Relaxed structures: HfZr2S3Se3

In HfZr2S3Se3, every Hf atom was replaced by Ti, Sn or Pt. Each began in the structure of HfZr2S3Se3, and the atoms and the lattice relaxed within its symmetry.

HfZr2S3Se3 (P3m1), relaxed in LDA (GPAW):
{"group": "P3m1", "cell": {"a": 3.632, "c": 17.412}, "sites": [["Hf", "1a", 0, 0, 0.6607], ["S", "1b", "1/3", "2/3", 0.4214], ["S", "1c", "2/3", "1/3", 0.5813], ["S", "1c", "2/3", "1/3", 0.9136], ["Se", "1b", "1/3", "2/3", 0.0878], ["Se", "1b", "1/3", "2/3", 0.753], ["Se", "1c", "2/3", "1/3", 0.2473], ["Zr", "1a", 0, 0, 0.3411], ["Zr", "1a", 0, 0, 0.994]]}

HfZr2S3Se3 (P3m1), relaxed in vdW-DF3-opt2 (Quantum ESPRESSO):
{"group": "P3m1", "cell": {"a": 3.699, "c": 17.921}, "sites": [["Hf", "1a", 0, 0, 0.6603], ["S", "1b", "1/3", "2/3", 0.421], ["S", "1c", "2/3", "1/3", 0.5827], ["S", "1c", "2/3", "1/3", 0.9147], ["Se", "1b", "1/3", "2/3", 0.0849], ["Se", "1b", "1/3", "2/3", 0.75], ["Se", "1c", "2/3", "1/3", 0.2508], ["Zr", "1a", 0, 0, 0.342], ["Zr", "1a", 0, 0, 0.9936]]}

HfZr2S3Se3 (P3m1), relaxed in HSE06+D3(BJ) (our DFT code):
{"group": "P3m1", "cell": {"a": 3.666, "c": 17.409}, "sites": [["Hf", "1a", 0, 0, 0.6607], ["S", "1b", "1/3", "2/3", 0.4215], ["S", "1c", "2/3", "1/3", 0.581], ["S", "1c", "2/3", "1/3", 0.9136], ["Se", "1b", "1/3", "2/3", 0.0872], ["Se", "1b", "1/3", "2/3", 0.753], ["Se", "1c", "2/3", "1/3", 0.2479], ["Zr", "1a", 0, 0, 0.3412], ["Zr", "1a", 0, 0, 0.9939]]}

TiZr2S3Se3 (P3m1), relaxed in r2SCAN+D3(BJ) (our DFT code):
{"group": "P3m1", "cell": {"a": 3.653, "c": 17.873}, "sites": [["S", "1b", "1/3", "2/3", 0.4248], ["S", "1c", "2/3", "1/3", 0.5892], ["S", "1c", "2/3", "1/3", 0.9112], ["Se", "1b", "1/3", "2/3", 0.0831], ["Se", "1b", "1/3", "2/3", 0.7439], ["Se", "1c", "2/3", "1/3", 0.253], ["Ti", "1a", 0, 0, 0.6588], ["Zr", "1a", 0, 0, 0.3451], ["Zr", "1a", 0, 0, 0.9909]]}

TiZr2S3Se3 (P3m1), relaxed in rVV10 (our DFT code):
{"group": "P3m1", "cell": {"a": 3.69, "c": 17.903}, "sites": [["S", "1b", "1/3", "2/3", 0.4258], ["S", "1c", "2/3", "1/3", 0.5883], ["S", "1c", "2/3", "1/3", 0.9103], ["Se", "1b", "1/3", "2/3", 0.0846], ["Se", "1b", "1/3", "2/3", 0.7454], ["Se", "1c", "2/3", "1/3", 0.2516], ["Ti", "1a", 0, 0, 0.658], ["Zr", "1a", 0, 0, 0.3455], ["Zr", "1a", 0, 0, 0.9905]]}

TiZr2S3Se3 (P3m1), relaxed in LDA (GPAW):
{"group": "P3m1", "cell": {"a": 3.561, "c": 17.173}, "sites": [["S", "1b", "1/3", "2/3", 0.4283], ["S", "1c", "2/3", "1/3", 0.5859], ["S", "1c", "2/3", "1/3", 0.9071], ["Se", "1b", "1/3", "2/3", 0.088], ["Se", "1b", "1/3", "2/3", 0.7487], ["Se", "1c", "2/3", "1/3", 0.2476], ["Ti", "1a", 0, 0, 0.659], ["Zr", "1a", 0, 0, 0.3444], ["Zr", "1a", 0, 0, 0.9911]]}

TiZr2S3Se3 (P3m1), relaxed in vdW-DF3-opt2 (Quantum ESPRESSO):
{"group": "P3m1", "cell": {"a": 3.635, "c": 17.744}, "sites": [["S", "1b", "1/3", "2/3", 0.4269], ["S", "1c", "2/3", "1/3", 0.5877], ["S", "1c", "2/3", "1/3", 0.9093], ["Se", "1b", "1/3", "2/3", 0.0846], ["Se", "1b", "1/3", "2/3", 0.7451], ["Se", "1c", "2/3", "1/3", 0.2517], ["Ti", "1a", 0, 0, 0.6588], ["Zr", "1a", 0, 0, 0.3452], ["Zr", "1a", 0, 0, 0.9909]]}

TiZr2S3Se3 (P3m1), relaxed in HSE06+D3(BJ) (our DFT code):
{"group": "P3m1", "cell": {"a": 3.596, "c": 17.231}, "sites": [["S", "1b", "1/3", "2/3", 0.4276], ["S", "1c", "2/3", "1/3", 0.5863], ["S", "1c", "2/3", "1/3", 0.908], ["Se", "1b", "1/3", "2/3", 0.0872], ["Se", "1b", "1/3", "2/3", 0.7472], ["Se", "1c", "2/3", "1/3", 0.2485], ["Ti", "1a", 0, 0, 0.6593], ["Zr", "1a", 0, 0, 0.3444], ["Zr", "1a", 0, 0, 0.9913]]}

SnZr2S3Se3 (P3m1), relaxed in r2SCAN+D3(BJ) (our DFT code):
{"group": "P3m1", "cell": {"a": 3.733, "c": 18.112}, "sites": [["S", "1b", "1/3", "2/3", 0.4177], ["S", "1c", "2/3", "1/3", 0.5814], ["S", "1c", "2/3", "1/3", 0.9183], ["Se", "1b", "1/3", "2/3", 0.084], ["Se", "1b", "1/3", "2/3", 0.7492], ["Se", "1c", "2/3", "1/3", 0.2521], ["Sn", "1a", 0, 0, 0.6611], ["Zr", "1a", 0, 0, 0.3413], ["Zr", "1a", 0, 0, 0.9949]]}

SnZr2S3Se3 (P3m1), relaxed in rVV10 (our DFT code):
{"group": "P3m1", "cell": {"a": 3.783, "c": 18.049}, "sites": [["S", "1b", "1/3", "2/3", 0.4189], ["S", "1c", "2/3", "1/3", 0.5785], ["S", "1c", "2/3", "1/3", 0.9173], ["Se", "1b", "1/3", "2/3", 0.0855], ["Se", "1b", "1/3", "2/3", 0.7518], ["Se", "1c", "2/3", "1/3", 0.2508], ["Sn", "1a", 0, 0, 0.6607], ["Zr", "1a", 0, 0, 0.342], ["Zr", "1a", 0, 0, 0.9945]]}

SnZr2S3Se3 (P3m1), relaxed in LDA (GPAW):
{"group": "P3m1", "cell": {"a": 3.662, "c": 17.426}, "sites": [["S", "1b", "1/3", "2/3", 0.4202], ["S", "1c", "2/3", "1/3", 0.5773], ["S", "1c", "2/3", "1/3", 0.9158], ["Se", "1b", "1/3", "2/3", 0.0883], ["Se", "1b", "1/3", "2/3", 0.7533], ["Se", "1c", "2/3", "1/3", 0.2478], ["Sn", "1a", 0, 0, 0.661], ["Zr", "1a", 0, 0, 0.3408], ["Zr", "1a", 0, 0, 0.9955]]}

SnZr2S3Se3 (P3m1), relaxed in vdW-DF3-opt2 (Quantum ESPRESSO):
{"group": "P3m1", "cell": {"a": 3.726, "c": 17.951}, "sites": [["S", "1b", "1/3", "2/3", 0.4196], ["S", "1c", "2/3", "1/3", 0.5788], ["S", "1c", "2/3", "1/3", 0.9168], ["Se", "1b", "1/3", "2/3", 0.0854], ["Se", "1b", "1/3", "2/3", 0.7508], ["Se", "1c", "2/3", "1/3", 0.2511], ["Sn", "1a", 0, 0, 0.6608], ["Zr", "1a", 0, 0, 0.3416], ["Zr", "1a", 0, 0, 0.9951]]}

SnZr2S3Se3 (P3m1), relaxed in HSE06+D3(BJ) (our DFT code):
{"group": "P3m1", "cell": {"a": 3.682, "c": 17.451}, "sites": [["S", "1b", "1/3", "2/3", 0.4205], ["S", "1c", "2/3", "1/3", 0.579], ["S", "1c", "2/3", "1/3", 0.9152], ["Se", "1b", "1/3", "2/3", 0.0877], ["Se", "1b", "1/3", "2/3", 0.7523], ["Se", "1c", "2/3", "1/3", 0.2481], ["Sn", "1a", 0, 0, 0.6612], ["Zr", "1a", 0, 0, 0.3409], ["Zr", "1a", 0, 0, 0.9951]]}

PtZr2S3Se3 (P3m1), relaxed in r2SCAN+D3(BJ) (our DFT code):
{"group": "P3m1", "cell": {"a": 3.688, "c": 17.343}, "sites": [["Pt", "1a", 0, 0, 0.6615], ["S", "1b", "1/3", "2/3", 0.4309], ["S", "1c", "2/3", "1/3", 0.5936], ["S", "1c", "2/3", "1/3", 0.905], ["Se", "1b", "1/3", "2/3", 0.0806], ["Se", "1b", "1/3", "2/3", 0.7362], ["Se", "1c", "2/3", "1/3", 0.2556], ["Zr", "1a", 0, 0, 0.3499], ["Zr", "1a", 0, 0, 0.9867]]}

PtZr2S3Se3 (P3m1), relaxed in rVV10 (our DFT code):
{"group": "P3m1", "cell": {"a": 3.738, "c": 17.331}, "sites": [["Pt", "1a", 0, 0, 0.6613], ["S", "1b", "1/3", "2/3", 0.4317], ["S", "1c", "2/3", "1/3", 0.5915], ["S", "1c", "2/3", "1/3", 0.9042], ["Se", "1b", "1/3", "2/3", 0.082], ["Se", "1b", "1/3", "2/3", 0.7383], ["Se", "1c", "2/3", "1/3", 0.2542], ["Zr", "1a", 0, 0, 0.3504], ["Zr", "1a", 0, 0, 0.9864]]}

PtZr2S3Se3 (P3m1), relaxed in LDA (GPAW):
{"group": "P3m1", "cell": {"a": 3.626, "c": 16.557}, "sites": [["Pt", "1a", 0, 0, 0.6613], ["S", "1b", "1/3", "2/3", 0.4352], ["S", "1c", "2/3", "1/3", 0.5909], ["S", "1c", "2/3", "1/3", 0.9005], ["Se", "1b", "1/3", "2/3", 0.0847], ["Se", "1b", "1/3", "2/3", 0.7396], ["Se", "1c", "2/3", "1/3", 0.2513], ["Zr", "1a", 0, 0, 0.3502], ["Zr", "1a", 0, 0, 0.9863]]}

PtZr2S3Se3 (P3m1), relaxed in vdW-DF3-opt2 (Quantum ESPRESSO):
{"group": "P3m1", "cell": {"a": 3.684, "c": 17.175}, "sites": [["Pt", "1a", 0, 0, 0.6609], ["S", "1b", "1/3", "2/3", 0.4334], ["S", "1c", "2/3", "1/3", 0.5916], ["S", "1c", "2/3", "1/3", 0.9032], ["Se", "1b", "1/3", "2/3", 0.0819], ["Se", "1b", "1/3", "2/3", 0.737], ["Se", "1c", "2/3", "1/3", 0.2548], ["Zr", "1a", 0, 0, 0.3505], ["Zr", "1a", 0, 0, 0.9867]]}

PtZr2S3Se3 (P3m1), relaxed in HSE06+D3(BJ) (our DFT code):
{"group": "P3m1", "cell": {"a": 3.639, "c": 16.642}, "sites": [["Pt", "1a", 0, 0, 0.6617], ["S", "1b", "1/3", "2/3", 0.4346], ["S", "1c", "2/3", "1/3", 0.5915], ["S", "1c", "2/3", "1/3", 0.9009], ["Se", "1b", "1/3", "2/3", 0.0843], ["Se", "1b", "1/3", "2/3", 0.7391], ["Se", "1c", "2/3", "1/3", 0.2516], ["Zr", "1a", 0, 0, 0.3501], ["Zr", "1a", 0, 0, 0.9863]]}

TiZr2S3Se3 (P3m1), held on the lattice of HfZr2S3Se3, relaxed in r2SCAN+D3(BJ) (our DFT code):
{"group": "P3m1", "cell": {"a": 3.715, "c": 18.063}, "sites": [["S", "1b", "1/3", "2/3", 0.4224], ["S", "1c", "2/3", "1/3", 0.5914], ["S", "1c", "2/3", "1/3", 0.9136], ["Se", "1b", "1/3", "2/3", 0.0809], ["Se", "1b", "1/3", "2/3", 0.7419], ["Se", "1c", "2/3", "1/3", 0.2552], ["Ti", "1a", 0, 0, 0.6586], ["Zr", "1a", 0, 0, 0.3451], ["Zr", "1a", 0, 0, 0.9909]]}

TiZr2S3Se3 (P3m1), held on the lattice of HfZr2S3Se3, relaxed in rVV10 (our DFT code):
{"group": "P3m1", "cell": {"a": 3.752, "c": 18.039}, "sites": [["S", "1b", "1/3", "2/3", 0.4235], ["S", "1c", "2/3", "1/3", 0.5904], ["S", "1c", "2/3", "1/3", 0.9125], ["Se", "1b", "1/3", "2/3", 0.0827], ["Se", "1b", "1/3", "2/3", 0.7438], ["Se", "1c", "2/3", "1/3", 0.2534], ["Ti", "1a", 0, 0, 0.6579], ["Zr", "1a", 0, 0, 0.3454], ["Zr", "1a", 0, 0, 0.9905]]}

TiZr2S3Se3 (P3m1), held on the lattice of HfZr2S3Se3, relaxed in LDA (GPAW):
{"group": "P3m1", "cell": {"a": 3.632, "c": 17.412}, "sites": [["S", "1b", "1/3", "2/3", 0.4248], ["S", "1c", "2/3", "1/3", 0.5891], ["S", "1c", "2/3", "1/3", 0.9105], ["Se", "1b", "1/3", "2/3", 0.0852], ["Se", "1b", "1/3", "2/3", 0.7461], ["Se", "1c", "2/3", "1/3", 0.2502], ["Ti", "1a", 0, 0, 0.6589], ["Zr", "1a", 0, 0, 0.3442], ["Zr", "1a", 0, 0, 0.9911]]}

TiZr2S3Se3 (P3m1), held on the lattice of HfZr2S3Se3, relaxed in vdW-DF3-opt2 (Quantum ESPRESSO):
{"group": "P3m1", "cell": {"a": 3.699, "c": 17.922}, "sites": [["S", "1b", "1/3", "2/3", 0.4247], ["S", "1c", "2/3", "1/3", 0.5899], ["S", "1c", "2/3", "1/3", 0.9116], ["Se", "1b", "1/3", "2/3", 0.0821], ["Se", "1b", "1/3", "2/3", 0.743], ["Se", "1c", "2/3", "1/3", 0.2541], ["Ti", "1a", 0, 0, 0.6585], ["Zr", "1a", 0, 0, 0.3455], ["Zr", "1a", 0, 0, 0.9907]]}

TiZr2S3Se3 (P3m1), held on the lattice of HfZr2S3Se3, relaxed in HSE06+D3(BJ) (our DFT code):
{"group": "P3m1", "cell": {"a": 3.666, "c": 17.415}, "sites": [["S", "1b", "1/3", "2/3", 0.4249], ["S", "1c", "2/3", "1/3", 0.5887], ["S", "1c", "2/3", "1/3", 0.9108], ["Se", "1b", "1/3", "2/3", 0.085], ["Se", "1b", "1/3", "2/3", 0.7451], ["Se", "1c", "2/3", "1/3", 0.2507], ["Ti", "1a", 0, 0, 0.6592], ["Zr", "1a", 0, 0, 0.3443], ["Zr", "1a", 0, 0, 0.9914]]}
